Relaxed structures: Ca2PdH4

In Ca2PdH4, every Ca atom was replaced by Mg or Sr. Each began in the structure of Ca2PdH4, and the atoms and the lattice relaxed within its symmetry.

Ca2PdH4 (I4/mmm), relaxed in PBEsol (VASP):
{"group": "I4/mmm", "cell": {"a": 3.509, "c": 13.561}, "sites": [["Ca", "4e", 0, 0, 0.3501], ["H", "4d", 0, 0.5, 0.25], ["H", "4e", 0, 0, 0.1226], ["Pd", "2a", 0, 0, 0]]}

Ca2PdH4 (I4/mmm), relaxed in SOGGA11 (VASP):
{"group": "I4/mmm", "cell": {"a": 3.614, "c": 14.007}, "sites": [["Ca", "4e", 0, 0, 0.3478], ["H", "4d", 0, 0.5, 0.25], ["H", "4e", 0, 0, 0.1202], ["Pd", "2a", 0, 0, 0]]}

Ca2PdH4 (I4/mmm), relaxed in LDA (GPAW):
{"group": "I4/mmm", "cell": {"a": 3.458, "c": 13.362}, "sites": [["Ca", "4e", 0, 0, 0.3511], ["H", "4d", 0, 0.5, 0.25], ["H", "4e", 0, 0, 0.1235], ["Pd", "2a", 0, 0, 0]]}

Mg2PdH4 (I4/mmm), relaxed in PBEsol (VASP):
{"group": "I4/mmm", "cell": {"a": 3.11, "c": 12.883}, "sites": [["H", "4d", 0, 0.5, 0.25], ["H", "4e", 0, 0, 0.1268], ["Mg", "4e", 0, 0, 0.3491], ["Pd", "2a", 0, 0, 0]]}

Mg2PdH4 (I4/mmm), relaxed in SOGGA11 (VASP):
{"group": "I4/mmm", "cell": {"a": 3.167, "c": 13.092}, "sites": [["H", "4d", 0, 0.5, 0.25], ["H", "4e", 0, 0, 0.1258], ["Mg", "4e", 0, 0, 0.3438], ["Pd", "2a", 0, 0, 0]]}

Sr2PdH4 (I4/mmm), relaxed in SOGGA11 (VASP):
{"group": "I4/mmm", "cell": {"a": 3.898, "c": 14.691}, "sites": [["H", "4d", 0, 0.5, 0.25], ["H", "4e", 0, 0, 0.115], ["Pd", "2a", 0, 0, 0], ["Sr", "4e", 0, 0, 0.3513]]}

Sr2PdH4 (I4/mmm), relaxed in LDA (GPAW):
{"group": "I4/mmm", "cell": {"a": 3.718, "c": 13.901}, "sites": [["H", "4d", 0, 0.5, 0.25], ["H", "4e", 0, 0, 0.1189], ["Pd", "2a", 0, 0, 0], ["Sr", "4e", 0, 0, 0.355]]}

Sr2PdH4 (I4/mmm), held on the lattice of Ca2PdH4, relaxed in r2SCAN (VASP):
{"group": "I4/mmm", "cell": {"a": 3.547, "c": 13.827}, "sites": [["H", "4d", 0, 0.5, 0.25], ["H", "4e", 0, 0, 0.1194], ["Pd", "2a", 0, 0, 0], ["Sr", "4e", 0, 0, 0.3556]]}

Sr2PdH4 (I4/mmm), held on the lattice of Ca2PdH4, relaxed in PBEsol (VASP):
{"group": "I4/mmm", "cell": {"a": 3.506, "c": 13.575}, "sites": [["H", "4d", 0, 0.5, 0.25], ["H", "4e", 0, 0, 0.1223], ["Pd", "2a", 0, 0, 0], ["Sr", "4e", 0, 0, 0.3568]]}

Sr2PdH4 (I4/mmm), held on the lattice of Ca2PdH4, relaxed in SOGGA11 (VASP):
{"group": "I4/mmm", "cell": {"a": 3.611, "c": 14.019}, "sites": [["H", "4d", 0, 0.5, 0.25], ["H", "4e", 0, 0, 0.1195], ["Pd", "2a", 0, 0, 0], ["Sr", "4e", 0, 0, 0.3542]]}
